Relaxed structures: Nb8W2Mo

Films of Nb8W2Mo were cut with (001), (100) or (110) faces. Each has the bulk's composition, and bare surfaces. Indices refer to the conventional cell of the ordered crystal (C2/m). The in-plane lattice was held at the bulk's, and all atoms relaxed.

The (001) surface of Nb8W2Mo (C2/m), 12.2 Å film, relaxed in PBEsol (VASP):
22
Lattice="4.5621 0 0 -2.281 6.6789 0 0 0 24.6464" pbc="T T F"
Nb 0 3.387 6.789
W 0 5.969 7.292
Nb 2.281 2.052 7.627
Nb 2.281 4.751 8.178
Nb 0 0.904 8.638
Mo 0 3.607 9.319
Nb 0 6.316 9.811
Nb 2.281 2.413 10.401
Nb 2.281 5.216 10.963
W 0 1.234 11.484
Nb 0 3.927 12.04
Nb 2.281 0.108 12.607
W 2.281 2.801 13.162
Nb 2.281 5.498 13.683
Nb 0 1.622 14.246
Nb 0 4.398 14.835
Mo 2.281 0.428 15.328
Nb 2.281 3.131 16.008
Nb 2.281 5.964 16.468
Nb 0 1.983 17.02
W 0 4.746 17.354
Nb 2.281 0.648 17.858

The (100) surface of Nb8W2Mo (C2/m), 11.5 Å film, relaxed in PBEsol (VASP):
22
Lattice="7.0486 0 0 0 4.5621 0 0 0 23.9801" pbc="T T F"
W 6.356 0 6.751
Nb 1.564 2.281 7.148
Nb 3.81 0 7.556
Nb 5.916 2.281 8.013
Nb 1.121 0 8.535
Mo 3.34 2.281 9.053
Nb 5.598 0 9.642
Nb 0.778 2.281 10.181
Nb 2.934 0 10.671
Nb 5.143 2.281 11.211
W 0.368 0 11.737
W 2.605 2.281 12.243
Nb 4.878 0 12.769
Nb 0.038 2.281 13.309
Nb 2.194 0 13.799
Nb 4.423 2.281 14.338
Mo 6.681 0 14.927
Nb 1.851 2.281 15.445
Nb 4.105 0 15.967
Nb 6.211 2.281 16.424
Nb 1.409 0 16.832
W 3.665 2.281 17.229

The (110) surface of Nb8W2Mo (C2/m), 8.5 Å film, relaxed in PBEsol (VASP):
22
Lattice="7.0486 -0.0159 0 -3.3542 6.2096 0 0 0 21.0523" pbc="T T F"
Nb 2.32 0.141 6.683
Nb 3.297 5.509 7.031
W 0.686 4.568 7.409
Nb -1.84 3.567 7.61
Nb 2.5 2.652 8.02
Mo 0.023 1.639 8.393
Nb 4.494 0.678 8.731
Nb -1.53 5.928 9.199
W 2.965 4.918 9.56
Nb 0.378 3.967 9.952
Nb 4.794 2.988 10.296
Nb 2.243 2.01 10.757
Nb -0.389 1.048 11.1
W 4.072 0.081 11.493
Nb -1.835 5.296 11.854
Nb 2.543 4.321 12.321
Mo -0.034 3.375 12.66
Nb 4.537 2.346 13.032
Nb 1.829 1.447 13.443
W 6.352 0.431 13.644
Nb 0.386 5.699 14.021
Nb -2.331 4.874 14.369
